C4Br6 (C2/m)

C4Br6 was derived from C4H6 (C2/m) by replacing H by Br.

How was it computed?
Structure relaxed by r2SCAN+D3(BJ) in our DFT code. Also run on that structure: the hybrid HSE06+D3(BJ) (our DFT code). Relaxed separately: rVV10 (our DFT code).

Computing times, on virtual CPUs of a shared AMD EPYC server
Method | k-points | One run
r2SCAN+D3(BJ) (our DFT code) | 4×4×4 | 46 s on 1 CPU
r2SCAN+D3(BJ) (VASP) | 4×4×4 | not given
rVV10 (our DFT code) | 4×4×4 | 24 s on 1 CPU
r2SCAN (VASP) | 4×4×4 | not given
SCAN0 (VASP) | 2×2×2 | not given
HSE06+D3(BJ) (our DFT code) | 3×3×3 | 57 s on 1 CPU
HSE06+BSE (VASP) | 4×4×5 | not given
One run is the wall time to compute the 10-atom cell from scratch, at fixed geometry with those k-points, plus any analysis of its bands, orbitals and charges, which differs between methods. Semilocal runs correct the energies, forces and stresses of HSE06+D3(BJ) (our DFT code) for a coarse k-mesh, and a single run's time leaves them out. The time of a method with +BSE in its name includes its semilocal bands and screening, but not the run whose gap it borrows.

The cell's proportions changed by 59% as it relaxed. A machine-learned potential finds that this structure, once disturbed, distorts and gains at least 25 meV per atom. The formation energy's elemental references include the Br2 molecule and diamond-cubic C. The HSE06+D3(BJ) k-mesh is coarse, which can put its gap about 0.05 eV off.

Where are the atoms?
Monoclinic, C2/m (No. 12), with a = 9.213 Å, b = 12.131 Å, c = 5.998 Å, β = 111.0°
Br 4i (0.228, 0, 0.564), 8j (0.326, 0.1325, 0.179)
C 4i (0.066, 0, 0.072), 4i (0.221, 0, 0.235)

What does the calculation predict?
Property | Method and value
Band gap (eV) | r2SCAN+D3(BJ) gives 3.43, HSE06+D3(BJ) gives 4.43, rVV10 gives 2.66
Formation energy (eV/atom) | r2SCAN+D3(BJ) gives 0.255, rVV10 gives 0.200
Volume per atom (Å³) | r2SCAN+D3(BJ) gives 31.30, rVV10 gives 29.40
Harmonic-mean hole mass (m_e) | r2SCAN+D3(BJ) gives 1.77, HSE06+D3(BJ) gives 1.68, rVV10 gives 1.43

In r2SCAN+D3(BJ) the gap is nearly direct; the valence edge is mainly Br p; the conduction edge is mainly Br p and C s. The machine-learned potential MACE-MPA-0+D3(BJ) disagrees on the volume per atom, giving 34.30 Å³. OFR2 in the program VASP has no result, as it failed a test of convergence. Excitons were added by the Bethe-Salpeter equation (HSE06+BSE, in VASP), on PBEsol bands moved rigidly to the gap of HSE06+D3(BJ). In tests, such excitons' binding energies lay up to 35% above those of published calculations. The ions are held still. In a polar crystal their screening weakens the real binding, at times severalfold if it is well under 1 eV. HSE06's gap is often 1 to 3 eV too narrow in a wide-gap crystal, and about 1 eV in a thin film, which puts the excitons too low by as much, and an index up to 15% too high. In HSE06+BSE, the lowest direct exciton's binding energy is 1.86 eV and the lowest bright exciton's energy is 3.32 eV. The binding energy counts from the smallest direct gap, and that exciton is dark or weak.

What is known of its stability?
At 0 K, rVV10 finds it unstable, with imaginary vibration at the zone centre (down to 26i cm⁻¹). In r2SCAN+D3(BJ) it is unstable against its elements.